Monoclinic WMoS2Se2 from first principles

The starting structure is that of MoSSe (P-3m1), with 1/2 of the Mo replaced by W in one ordered arrangement.

Method
VASP relaxed the cell in HSE06+D3, with PBE PAW potentials (S, Se, Mo_sv, W_sv), a 450 eV cutoff, Gaussian smearing of 0.02 eV, 25% exact exchange screened at 0.2 1/Å, Pulay mixing, and energies, forces and stresses corrected to twice the k-points along each axis by r2SCAN's change. A copy was also relaxed with r2SCAN+D3(BJ) (our DFT code).

Computing times, on virtual CPUs of a shared AMD EPYC server
Method | k-points | One run
HSE06+D3 (VASP) | 4×4×4 | not given
r2SCAN+D3(BJ) (our DFT code) | 7×7×7 | 1.7 min on 2 CPUs
r2SCAN (VASP) | 7×7×7 | not given
HSEsol (our DFT code) | 4×4×4 | 78 s on 2 CPUs
One run is the wall time to compute the 12-atom cell from scratch, at fixed geometry with those k-points, plus any analysis of its bands, orbitals and charges, which differs between methods. Semilocal runs correct the energies, forces and stresses of HSE06+D3 (VASP) for a coarse k-mesh, and a single run's time leaves them out.

Spin-orbit coupling is left out of the properties listed below, though the crystal holds W. The formation energy's elemental references include the S8 molecule. HSE06+D3 (VASP): In tests on layered crystals, this functional mostly had a layer's own lattice within 1%, but put the layers 2 to 3% too far apart. The HSE06+D3 k-mesh is coarse, which can put its gap about 0.1 eV off.

Properties
Band gap (eV): HSE06+D3 gives 1.49, r2SCAN+D3(BJ) gives 0.91
Formation energy (eV/atom): r2SCAN+D3(BJ) gives −0.845
Volume per atom (Å³): HSE06+D3 gives 19.32, r2SCAN+D3(BJ) gives 19.40

In HSE06+D3 the gap is indirect; the valence edge is mainly Mo d, W d and S p.

Stability
At 0 K, rVV10 in our DFT code finds no imaginary vibration at the zone centre.

Structure
The crystal is monoclinic (C2/m). Its primitive cell in POSCAR format:
WMoS2Se2
1.0
0 3.2038 0
-1.1256 0 5.436
12.2058 -1.6019 5.3565
S Se Mo W
4 4 2 2
Direct
0.9388 0.7283 0.8776
0.5611 0.7721 0.1222
0.4389 0.2279 0.8778
0.0612 0.2717 0.1224
0.684 0.6488 0.3681
0.8158 0.8505 0.6317
0.1842 0.1495 0.3683
0.316 0.3512 0.6319
0.3805 0.6207 0.761
0.6195 0.3793 0.239
0.8808 0.1183 0.7615
0.1192 0.8817 0.2385